Relaxed structures: InGa2AlP4

In InGa2AlP4, one P atom in 16 was replaced by Si or Se. All runs used one cell of 32 atoms, in which the atoms and the lattice relaxed.

Si substituting for P in InGa2AlP4 (I-4), 1 in 16, relaxed in r2SCAN:
32
Lattice="-5.5816 -5.5797 0.0005 5.5446 -5.5427 -0.0049 0.0131 5.5657 11.2295" pbc="T T T"
In 2.741 -8.319 0.018
Ga -0.008 -5.576 0.093
P -1.377 -6.884 1.49
P -4.261 -4.276 1.469
P 1.305 -4.21 1.489
P -1.307 -1.318 1.469
Al -0.04 -8.353 2.797
Ga -2.824 -5.578 2.84
Ga 2.774 -5.54 2.797
Al -0.008 -2.765 2.838
P 1.44 -7.018 4.096
P -1.486 -4.102 4.147
P 4.084 -4.086 4.152
P 1.45 -1.456 4.189
In -0.004 -5.574 5.585
Ga -2.811 -2.77 5.576
Ga 2.773 -2.78 5.622
In -0.013 0.004 5.645
P 1.445 -4.111 7.061
P -1.5 -1.485 7.058
P 4.117 -1.456 7.053
P 1.476 1.499 7.052
Ga -0.016 -2.782 8.396
Al -2.785 -0.017 8.423
Al 2.816 0.041 8.37
Ga 0.017 2.782 8.425
Si 1.277 -1.276 9.721
P -1.327 -4.244 9.755
P -4.255 -1.328 9.764
P -1.296 1.298 9.768
Ga -5.567 -0.016 11.224
In 2.788 2.788 11.219

Se substituting for P in InGa2AlP4 (I-4), 1 in 16, relaxed in r2SCAN:
32
Lattice="-5.617 -5.6199 -0.0093 5.5919 -5.5947 -0.0074 0.0145 5.624 11.1068" pbc="T T T"
In -2.82 -8.401 -0.013
Ga -0.095 -5.494 0.099
In -2.704 -2.888 0.102
P -1.356 -6.929 1.448
P -4.302 -4.295 1.444
P 1.328 -4.242 1.463
P -1.308 -1.3 1.462
Al -0.022 -8.405 2.762
Ga -2.824 -5.606 2.786
Ga 2.792 -5.588 2.776
Al -0.006 -2.786 2.795
P 1.461 -7.079 4.065
P -1.488 -4.126 4.088
P 4.119 -4.112 4.094
P 1.47 -1.463 4.114
In -0.012 -5.61 5.519
Ga -2.815 -2.803 5.527
Ga 2.798 -2.79 5.542
In -0.002 0.012 5.557
P 1.478 -4.145 6.967
P -1.495 -1.478 6.976
P 4.134 -1.466 6.983
P 1.482 1.497 6.991
Ga -0.097 -2.915 8.216
Al -2.807 -0.013 8.322
Al 2.879 0.076 8.262
Ga 0.021 2.824 8.32
P -4.283 -1.324 9.641
Se 1.33 -1.304 9.648
P -1.318 1.336 9.622
P -1.343 -4.28 9.661
Ga -5.587 -0.001 11.093
